Relaxed structures: MgGeO3

One point defect at a time was put into MgGeO3: O vacancy; Ge vacancy; H interstitial. The perfect cell has 40 atoms. Its lattice was held, and the atoms relaxed.

A neutral O vacancy in MgGeO3 (R-3), 40-atom cell, relaxed in PBEsol (VASP):
39
Lattice="0 -5.7293 -4.5863 -4.9617 2.8646 -4.5863 4.9617 2.8646 -4.5863" pbc="T T T"
Ge 0.013 -0.011 -11.653
O 0.68 -1.329 -10.371
O -1.493 0.055 -10.377
O 0.839 1.245 -10.376
Mg 2.539 -1.521 -9.614
Mg -2.505 -1.458 -9.514
Mg 0.019 2.89 -9.493
Mg -0.034 0.005 -8.844
O 1.649 -2.568 -7.962
O -3.323 -2.662 -7.947
O -0.973 -1.523 -7.93
O 3.96 -1.511 -7.933
O -3.134 -0.069 -7.945
O -0.826 1.605 -7.925
O 1.47 2.827 -7.943
O -0.681 4.235 -7.929
Ge 2.383 1.251 -7.27
Ge 0.004 -2.856 -7.059
Ge -2.481 1.459 -7.057
Ge -2.482 -1.411 -6.68
Ge 0.021 2.861 -6.673
Ge 2.534 -1.473 -6.606
O 0.644 -4.202 -5.812
O -1.518 -2.748 -5.787
O 0.847 -1.591 -5.823
O -1.831 0.089 -5.795
O 0.957 1.549 -5.776
O -3.975 1.553 -5.809
O 3.324 2.614 -5.841
O -1.632 2.689 -5.798
O 3.164 0.001 -5.744
Mg -0.003 0.016 -4.924
Mg 2.482 1.432 -4.316
Mg 0.008 -2.852 -4.23
Mg -2.474 1.438 -4.235
O -0.81 -1.231 -3.407
O 1.512 -0.076 -3.354
O -0.661 1.379 -3.357
Ge -0.037 -0.024 -2.122

A neutral Ge vacancy in MgGeO3 (R-3), 40-atom cell, spin-polarized, relaxed in PBEsol (VASP):
{"group": "R3", "cell": {"a": 9.923, "c": 13.759}, "sites": [["Ge", "3a", 0, 0, 0.8474], ["Ge", "9b", 0.0036, 0.4984, 0.8488], ["Ge", "9b", 0.165, 0.8315, 0.4872], ["Mg", "3a", 0, 0, 0.3381], ["Mg", "3a", 0, 0, 0.6416], ["Mg", "9b", 0.0032, 0.4997, 0.3585], ["Mg", "9b", 0.0033, 0.5033, 0.6375], ["O", "9b", 0.009, 0.6912, 0.5776], ["O", "9b", 0.011, 0.1862, 0.5766], ["O", "9b", 0.0166, 0.173, 0.2535], ["O", "9b", 0.0178, 0.3451, 0.0912], ["O", "9b", 0.0284, 0.8195, 0.0857], ["O", "9b", 0.1557, 0.6755, 0.0873], ["O", "9b", 0.1565, 0.1441, 0.7563], ["O", "9b", 0.1757, 0.0244, 0.9131]]}

A neutral H interstitial in MgGeO3 (R-3), 40-atom cell, relaxed in PBEsol (VASP):
41
Lattice="0 -5.7293 -4.5863 -4.9617 2.8646 -4.5863 4.9617 2.8646 -4.5863" pbc="T T T"
Ge -0.051 0.005 -11.554
O 0.695 -1.335 -10.388
O -1.519 0.119 -10.34
O 0.777 1.229 -10.347
Mg 2.505 -1.422 -9.48
Mg -0.014 2.865 -9.481
Mg -2.431 -1.398 -9.438
Mg 0.024 0.012 -8.764
O -3.555 -2.836 -8.227
O -0.923 -1.561 -7.952
O 1.674 -2.656 -7.925
O 3.996 -1.526 -7.898
O 1.846 -0.057 -7.925
O -3.12 -0.018 -7.933
O -0.815 1.634 -7.914
O 1.516 2.769 -7.938
O -0.693 4.218 -7.892
Ge -2.46 1.477 -7.056
Ge 0.043 -2.851 -7.026
Ge 2.498 1.452 -7.037
Ge 2.494 -1.407 -6.665
Ge 0.009 2.88 -6.664
Ge -2.405 -1.363 -6.543
O 0.728 -4.225 -5.797
O 0.868 -1.595 -5.787
O 3.146 0.106 -5.777
O -4.004 1.548 -5.79
O 1.006 1.57 -5.781
O -1.635 2.706 -5.774
O 3.347 2.705 -5.792
O -1.399 -2.814 -5.737
O -1.746 0.166 -5.747
Mg 0.081 0.013 -4.915
H -4.056 2.579 -4.468
Mg 0.028 -2.86 -4.194
Mg -2.359 1.352 -4.213
Mg 2.492 1.465 -4.211
O -0.831 -1.22 -3.356
O 1.519 -0.077 -3.351
O -0.605 1.372 -3.344
Ge 0.008 0.029 -2.123
